Relaxed structures: Zr2InC

In Zr2InC, one In atom in 8 was replaced by Ga, Ge or Sn. All runs used one cell of 32 atoms, in which the atoms and the lattice relaxed.

Ga substituting for In in Zr2InC (P63/mmc), 1 in 8, relaxed in r2SCAN:
{"group": "P-6m2", "cell": {"a": 6.716, "c": 14.95}, "sites": [["C", "2i", "2/3", "1/3", 0.2476], ["C", "6n", 0.1664, 0.3328, 0.2486], ["Ga", "1a", 0, 0, 0], ["In", "1d", "1/3", "2/3", 0.5], ["In", "3j", 0.0021, 0.5011, 0], ["In", "3k", 0.3339, 0.1669, 0.5], ["Zr", "2g", 0, 0, 0.3315], ["Zr", "2h", "1/3", "2/3", 0.1665], ["Zr", "6n", 0.3311, 0.1655, 0.1648], ["Zr", "6n", 0.5004, 0.0009, 0.3311]]}

Ga substituting for In in Zr2InC (P63/mmc), 1 in 8, relaxed in PBEsol:
{"group": "P-6m2", "cell": {"a": 6.651, "c": 14.847}, "sites": [["C", "2i", "2/3", "1/3", 0.2476], ["C", "6n", 0.1664, 0.3328, 0.2487], ["Ga", "1a", 0, 0, 0], ["In", "1d", "1/3", "2/3", 0.5], ["In", "3j", 0.0015, 0.5008, 0], ["In", "3k", 0.3338, 0.1669, 0.5], ["Zr", "2g", 0, 0, 0.3316], ["Zr", "2h", "1/3", "2/3", 0.1665], ["Zr", "6n", 0.3311, 0.1656, 0.1649], ["Zr", "6n", 0.5004, 0.0008, 0.3312]]}

Ge substituting for In in Zr2InC (P63/mmc), 1 in 8, relaxed in r2SCAN:
{"group": "P-6m2", "cell": {"a": 6.72, "c": 14.876}, "sites": [["C", "2i", "2/3", "1/3", 0.2466], ["C", "6n", 0.1661, 0.3322, 0.2477], ["Ge", "1a", 0, 0, 0], ["In", "1d", "1/3", "2/3", 0.5], ["In", "3j", 0.0055, 0.5028, 0], ["In", "3k", 0.3339, 0.167, 0.5], ["Zr", "2g", 0, 0, 0.3308], ["Zr", "2h", "1/3", "2/3", 0.1661], ["Zr", "6n", 0.3316, 0.1658, 0.163], ["Zr", "6n", 0.5006, 0.0012, 0.3305]]}

Ge substituting for In in Zr2InC (P63/mmc), 1 in 8, relaxed in PBEsol:
{"group": "P-6m2", "cell": {"a": 6.654, "c": 14.772}, "sites": [["C", "2i", "2/3", "1/3", 0.2466], ["C", "6n", 0.1661, 0.3322, 0.2478], ["Ge", "1a", 0, 0, 0], ["In", "1d", "1/3", "2/3", 0.5], ["In", "3j", 0.0046, 0.5023, 0], ["In", "3k", 0.3342, 0.1671, 0.5], ["Zr", "2g", 0, 0, 0.3311], ["Zr", "2h", "1/3", "2/3", 0.166], ["Zr", "6n", 0.3314, 0.1657, 0.1631], ["Zr", "6n", 0.5006, 0.0012, 0.3306]]}

Sn substituting for In in Zr2InC (P63/mmc), 1 in 8, relaxed in r2SCAN:
{"group": "P-6m2", "cell": {"a": 6.73, "c": 14.98}, "sites": [["C", "2i", "2/3", "1/3", 0.2494], ["C", "6n", 0.1665, 0.333, 0.2494], ["In", "1d", "1/3", "2/3", 0.5], ["In", "3j", 0.0017, 0.5009, 0], ["In", "3k", 0.3334, 0.1667, 0.5], ["Sn", "1a", 0, 0, 0], ["Zr", "2g", 0, 0, 0.3318], ["Zr", "2h", "1/3", "2/3", 0.1672], ["Zr", "6n", 0.334, 0.167, 0.1664], ["Zr", "6n", 0.5001, 0.0002, 0.3319]]}
